Monoclinic Sc4SSe5 from first principles

This crystal was built from Bi4SSe5 (C2/m) by replacing Bi by Sc.

Our DFT code relaxed the cell in r2SCAN, with our DFT code's soft PAW datasets, plane waves to 500 eV, Gaussian smearing of 0.1 eV. A copy was also relaxed with PBEsol (our DFT code) and the machine-learned potential PET-MAD-S 1.6.

Computing times, on virtual CPUs of a shared AMD EPYC server
Method | k-points | One run
r2SCAN (our DFT code) | 8×4×8 | 1.9 min on 1 CPU
PBEsol (our DFT code) | 8×4×8 | 52 s on 1 CPU
r2SCAN+D3(BJ) (our DFT code) | 8×4×8 | 80 s on 1 CPU
HSE06 (our DFT code) | 8×4×8 | 56 s on 12 CPUs
HSE06 (VASP) | 8×4×8 | not given
PET-MAD-S 1.6 | n/a | under 1 s on 1 CPU
One run is the wall time to compute the 10-atom cell from scratch, at fixed geometry with those k-points, plus any analysis of its bands, orbitals and charges, which differs between methods. HSE06 (VASP) takes its exact exchange from every second k-point along each axis.

The formation energy's elemental references include the S8 molecule. The density of states is a broadened average over interpolated bands, and can be 20% or more from the value at the Fermi level itself.

Property | Method and value
Formation energy (eV/atom) | r2SCAN gives −1.936, PBEsol gives −1.693, PET-MAD-S 1.6 gives −1.937
Volume per atom (Å³) | r2SCAN gives 23.80, PBEsol gives 22.72, PET-MAD-S 1.6 gives 23.73
Bulk modulus (GPa) | PET-MAD-S 1.6 gives 49
Density of states at E_F (states/eV per atom) | r2SCAN gives 0.06, PBEsol gives 0.15
Highest phonon at Γ (cm⁻¹) | PBEsol gives 309, PET-MAD-S 1.6 gives 316

It has no band gap in r2SCAN, and the states at the Fermi level are mainly Se p and Sc d.

At 0 K, PBEsol finds no imaginary vibration at the zone centre.

The crystal is monoclinic (C2/m). Its primitive cell in JSON:
{"lattice_angstrom": [[0.0, 3.8169, 0.0], [-1.7419, 0.0, 7.538], [8.3058, -1.9084, -0.1495]], "species": ["S", "Se", "Se", "Se", "Se", "Se", "Sc", "Sc", "Sc", "Sc"], "fractional": [[0.0, 0.5, 0.0], [0.0, 0.0, 0.0], [0.3367, 0.6538, 0.6735], [0.6633, 0.3462, 0.3265], [0.3377, 0.171, 0.6754], [0.6623, 0.829, 0.3246], [0.1721, 0.601, 0.3441], [0.8279, 0.399, 0.6559], [0.4969, 0.2437, 0.9938], [0.5031, 0.7563, 0.0062]]}